Relaxed structures: Sc5InN6

In Sc5InN6, every In atom was replaced by Al or Y. Each began in the structure of Sc5InN6, and the atoms and the lattice relaxed within its symmetry.

Sc5InN6 (C2/m), relaxed in PBEsol:
{"group": "C2/m", "cell": {"a": 13.888, "b": 3.186, "c": 6.342, "beta": 103.21}, "sites": [["In", "2c", 0, 0, 0.5], ["N", "4i", 0, 0.5, 0.7606], ["N", "4i", 0.1671, 0, 0.0826], ["N", "4i", 0.1716, 0, 0.5866], ["Sc", "2a", 0, 0, 0], ["Sc", "4i", 0.1673, 0.5, 0.3331], ["Sc", "4i", 0.1673, 0.5, 0.8343]]}

Sc5AlN6 (C2/m), relaxed in PBEsol:
{"group": "C2/m", "cell": {"a": 13.61, "b": 3.119, "c": 6.225, "beta": 103.22}, "sites": [["Al", "2c", 0, 0, 0.5], ["N", "4i", 0.0002, 0.5, 0.2628], ["N", "4i", 0.1626, 0, 0.581], ["N", "4i", 0.1655, 0, 0.0832], ["Sc", "2a", 0, 0, 0], ["Sc", "4i", 0.1649, 0.5, 0.8298], ["Sc", "4i", 0.1652, 0.5, 0.3351]]}

Sc5YN6 (C2/m), relaxed in PBEsol:
{"group": "C2/m", "cell": {"a": 13.987, "b": 3.208, "c": 6.424, "beta": 103.26}, "sites": [["N", "4i", 0.0003, 0.5, 0.7626], ["N", "4i", 0.1681, 0, 0.0835], ["N", "4i", 0.1714, 0, 0.5867], ["Sc", "2a", 0, 0, 0], ["Sc", "4i", 0.1687, 0.5, 0.8377], ["Sc", "4i", 0.169, 0.5, 0.3311], ["Y", "2c", 0, 0, 0.5]]}
